Relaxed structures: Ga2SSe2

In Ga2SSe2, every Ga atom was replaced by Al or In. Each began in the structure of Ga2SSe2, and the atoms and the lattice relaxed within its symmetry.

Al2SSe2 (Cc), held on the lattice of Ga2SSe2, relaxed in r2SCAN (doubtful: two programs disagree under PBEsol):
{"group": "Cc", "cell": {"a": 11.614, "b": 6.629, "c": 7.375, "beta": 120.87}, "sites": [["Al", "4a", 0.1561, 0.3963, 0.4939], ["Al", "4a", 0.4996, 0.4365, 0.5026], ["S", "4a", 0.1919, 0.0887, 0.6174], ["Se", "4a", 0.0249, 0.4161, 0.1101], ["Se", "4a", 0.3598, 0.4078, 0.1184]]}
